Relaxed structures: MgZr2In

In MgZr2In, a fraction x of the Zr atoms was replaced by Hf. Every composition used one cell of 12 atoms with 6 of these sites, and the atoms and the lattice relaxed.

MgZr2In (Cmmm), relaxed in r2SCAN (doubtful: the k-mesh, or the interpolation on it, may be too coarse):
{"group": "Cmmm", "cell": {"a": 6.237, "b": 6.285, "c": 4.454}, "sites": [["In", "2b", 0, 0.5, 0], ["Mg", "2a", 0, 0, 0], ["Zr", "4f", 0.25, 0.25, 0.5]]}

MgZr2In (Cmmm), relaxed in PBEsol (doubtful: the k-mesh, or the interpolation on it, may be too coarse):
{"group": "Cmmm", "cell": {"a": 6.168, "b": 6.197, "c": 4.421}, "sites": [["In", "2b", 0, 0.5, 0], ["Mg", "2a", 0, 0, 0], ["Zr", "4f", 0.25, 0.25, 0.5]]}

MgZr2In (Cmmm), relaxed in HSE06 (doubtful: the k-mesh, or the interpolation on it, may be too coarse):
{"group": "Cmmm", "cell": {"a": 6.236, "b": 6.297, "c": 4.433}, "sites": [["In", "2b", 0, 0.5, 0], ["Mg", "2a", 0, 0, 0], ["Zr", "4f", 0.25, 0.25, 0.5]]}

MgZr2In (Cmmm), relaxed in HISS (doubtful: the k-mesh, or the interpolation on it, may be too coarse):
{"group": "Cmmm", "cell": {"a": 6.269, "b": 6.306, "c": 4.41}, "sites": [["In", "2b", 0, 0.5, 0], ["Mg", "2a", 0, 0, 0], ["Zr", "4f", 0.25, 0.25, 0.5]]}

Mg3Hf2Zr4In3 (P-1), relaxed in PBEsol (doubtful: the k-mesh, or the interpolation on it, may be too coarse):
{"group": "P-1", "cell": {"a": 6.165, "b": 6.209, "c": 7.572, "alpha": 89.01, "beta": 89.97, "gamma": 60.26}, "sites": [["Hf", "2i", 0.3335, 0.8345, 0.1683], ["In", "1f", 0.5, 0, 0.5], ["In", "2i", 0.1676, 0.6658, 0.8342], ["Mg", "1b", 0, 0, 0.5], ["Mg", "2i", 0.3333, 0.3344, 0.1659], ["Zr", "1g", 0, 0.5, 0.5], ["Zr", "1h", 0.5, 0.5, 0.5], ["Zr", "2i", 0.1674, 0.1646, 0.8345]]}

MgHfZrIn (P2/m), relaxed in r2SCAN (doubtful: the k-mesh, or the interpolation on it, may be too coarse):
{"group": "P2/m", "cell": {"a": 4.389, "b": 4.463, "c": 4.395, "beta": 90.31}, "sites": [["Hf", "1f", 0, 0.5, 0.5], ["In", "1g", 0.5, 0, 0.5], ["Mg", "1a", 0, 0, 0], ["Zr", "1e", 0.5, 0.5, 0]]}

MgHfZrIn (P2/m), relaxed in PBEsol (doubtful: the k-mesh, or the interpolation on it, may be too coarse):
{"group": "P2/m", "cell": {"a": 4.337, "b": 4.438, "c": 4.342, "beta": 90.27}, "sites": [["Hf", "1e", 0.5, 0.5, 0], ["In", "1g", 0.5, 0, 0.5], ["Mg", "1a", 0, 0, 0], ["Zr", "1f", 0, 0.5, 0.5]]}

MgHfZrIn (started in P2/m), relaxed in HSE06 (doubtful: the k-mesh, or the interpolation on it, may be too coarse):
{"group": "P-1", "cell": {"a": 4.4, "b": 4.406, "c": 4.454, "alpha": 90.0, "beta": 90.01, "gamma": 90.29}, "sites": [["Hf", "1g", 0, 0.5, 0.5], ["In", "1e", 0.5, 0.5, 0], ["Mg", "1a", 0, 0, 0], ["Zr", "1f", 0.5, 0, 0.5]]}

MgHfZrIn (P2/m), relaxed in HISS (doubtful: the k-mesh, or the interpolation on it, may be too coarse):
{"group": "P2/m", "cell": {"a": 4.395, "b": 4.435, "c": 4.428, "beta": 90.25}, "sites": [["Hf", "1f", 0, 0.5, 0.5], ["In", "1g", 0.5, 0, 0.5], ["Mg", "1a", 0, 0, 0], ["Zr", "1e", 0.5, 0.5, 0]]}

Mg3Hf5ZrIn3 (P-1), relaxed in PBEsol (doubtful: the k-mesh, or the interpolation on it, may be too coarse):
{"group": "P-1", "cell": {"a": 6.131, "b": 6.196, "c": 7.543, "alpha": 91.38, "beta": 90.0, "gamma": 119.65}, "sites": [["Hf", "1f", 0.5, 0, 0.5], ["Hf", "2i", 0.1672, 0.3351, 0.8343], ["Hf", "2i", 0.3336, 0.6656, 0.1682], ["In", "1h", 0.5, 0.5, 0.5], ["In", "2i", 0.1676, 0.834, 0.8342], ["Mg", "1g", 0, 0.5, 0.5], ["Mg", "2i", 0.3333, 0.1658, 0.166], ["Zr", "1b", 0, 0, 0.5]]}

MgHf2In (C2/m), relaxed in r2SCAN (doubtful: the k-mesh, or the interpolation on it, may be too coarse):
{"group": "C2/m", "cell": {"a": 6.154, "b": 6.176, "c": 4.469, "beta": 90.02}, "sites": [["Hf", "4f", 0.25, 0.25, 0.5], ["In", "2b", 0, 0.5, 0], ["Mg", "2a", 0, 0, 0]]}

MgHf2In (C2/m), relaxed in PBEsol (doubtful: the k-mesh, or the interpolation on it, may be too coarse):
{"group": "C2/m", "cell": {"a": 6.086, "b": 6.12, "c": 4.442, "beta": 90.02}, "sites": [["Hf", "4f", 0.25, 0.25, 0.5], ["In", "2b", 0, 0.5, 0], ["Mg", "2a", 0, 0, 0]]}

MgHf2In (started in C2/m), relaxed in HISS (doubtful: the k-mesh, or the interpolation on it, may be too coarse):
{"group": "Cmmm", "cell": {"a": 6.211, "b": 6.213, "c": 4.435}, "sites": [["Hf", "4f", 0.25, 0.25, 0.5], ["In", "2b", 0, 0.5, 0], ["Mg", "2a", 0, 0, 0]]}
